Crystal record: Mn7PdN2 (P4/mmm)

The starting structure is a calculated one, made by putting other elements into a structure from the Materials Project or the Crystallography Open Database and relaxing it with the learned potential PET-OMat.

Structure relaxed by PBEsol in the program GPAW. Also run on that structure: r2SCAN (Quantum ESPRESSO). Relaxed separately: the machine-learned potential MACE-MPA-0.

Computing times, on virtual CPUs of a shared Intel Xeon server
Method | k-points | One run
PBEsol (GPAW) | 9×9×4 | 9.6 min on 8 CPUs
r2SCAN (Quantum ESPRESSO) | 9×9×4 | not given
HSE06 (VASP) | 5×5×3 | not given
MACE-MPA-0 | n/a | under 1 s on 1 CPU
PBEsol+DMFT (w2dynamics) | 12×12×6 | not given
One run is the wall time to compute the 10-atom cell from scratch, at fixed geometry with those k-points, plus any analysis of its bands, orbitals and charges, which differs between methods. DMFT's k-points and times are for primitive cells, which can have fewer atoms, and one run covers its bands and all the iterations of its loop.

The formation energy's elemental references include antiferromagnetic fcc Mn. The density of states is a broadened average over interpolated bands, and can be 20% or more from the value at the Fermi level itself. Bulk Mn7PdN2 was computed with parallel spins. At its relaxed geometry under PBEsol, one antiparallel start ends about 120 meV per magnetic atom lower, so the moment, gap and stability given are not the ground state's.

data_Mn7PdN2
_symmetry_space_group_name_H-M 'P4/mmm'
_symmetry_Int_Tables_number 123
_cell_length_a 3.711
_cell_length_b 3.711
_cell_length_c 7.712
_cell_angle_alpha 90
_cell_angle_beta 90
_cell_angle_gamma 90
loop_
_atom_site_label
_atom_site_fract_x
_atom_site_fract_y
_atom_site_fract_z
N1 0 0 0.2504
Mn1 0 0 0
Mn2 0 0 0.5
Mn3 0.5 0.5 0
Mn4 0 0.5 0.2233
Pd1 0.5 0.5 0.5

At 0 K, MACE-MPA-0 finds no imaginary vibration in a supercell of 40 atoms.

Formation energy (eV/atom): MACE-MPA-0 gives −0.258
Spin moment per atom (μB): r2SCAN gives 1.99
Volume per atom (Å³): MACE-MPA-0 gives 11.00
Bulk modulus (GPa): MACE-MPA-0 gives 152
Density of states at E_F (states/eV per atom): r2SCAN gives 0.69

PBEsol in the program Quantum ESPRESSO has no result, as it failed a test of convergence. Dynamical mean-field theory (PBEsol+DMFT in w2dynamics; U = 6.8 eV and J = 0.76 eV on Mn d; U = 5.2 eV and J = 0.7 eV on Pd d; a static U of 6 eV on N p) describes the paramagnet at 600 K. Such results depend on U and J, and some true Mott insulators stay metals. The paramagnet is a metal whose carriers scatter off the localised d electrons of Mn, so no mass enhancement is given. It has unscreened d moments of up to 3.4 μB.